Relaxed structures: FeCoB

Biaxial strain was applied to FeCoB in the (001) plane. Positive strain is tensile. Indices refer to the conventional cell of the ordered crystal (Ima2). On the tetragonal axes of the simpler crystal in which Fe and Co aren't told apart, (001) is of the type {100}. The atoms and the rest of the lattice relaxed, so that the only stress is the imposed one.

FeCoB (Ima2), -1.5% biaxial strain in the (001) plane, spin-polarized, relaxed in PBEsol (VASP):
{"group": "Ima2", "cell": {"a": 4.086, "b": 4.901, "c": 5.034}, "sites": [["B", "4a", 0, 0, 0.2484], ["Co", "4b", 0.25, 0.1618, 0.9164], ["Fe", "4b", 0.25, 0.6604, 0.0852]]}

FeCoB (Ima2), +1.5% biaxial strain in the (001) plane, spin-polarized, relaxed in PBEsol (VASP):
{"group": "Ima2", "cell": {"a": 4.21, "b": 5.05, "c": 4.908}, "sites": [["B", "4a", 0, 0, 0.2474], ["Co", "4b", 0.25, 0.166, 0.9173], ["Fe", "4b", 0.25, 0.6638, 0.0853]]}

FeCoB (Ima2), +3% biaxial strain in the (001) plane, spin-polarized, relaxed in PBEsol (VASP):
{"group": "Ima2", "cell": {"a": 4.272, "b": 5.125, "c": 4.852}, "sites": [["B", "4a", 0, 0, 0.2468], ["Co", "4b", 0.25, 0.1679, 0.9178], ["Fe", "4b", 0.25, 0.6651, 0.0854]]}

FeCoB (Ima2), +3% biaxial strain in the (001) plane, other dimensions held, spin-polarized, relaxed in PBEsol (VASP):
{"group": "Ima2", "cell": {"a": 4.272, "b": 5.125, "c": 4.968}, "sites": [["B", "4a", 0, 0, 0.2469], ["Co", "4b", 0.25, 0.1673, 0.9187], ["Fe", "4b", 0.25, 0.6641, 0.0844]]}
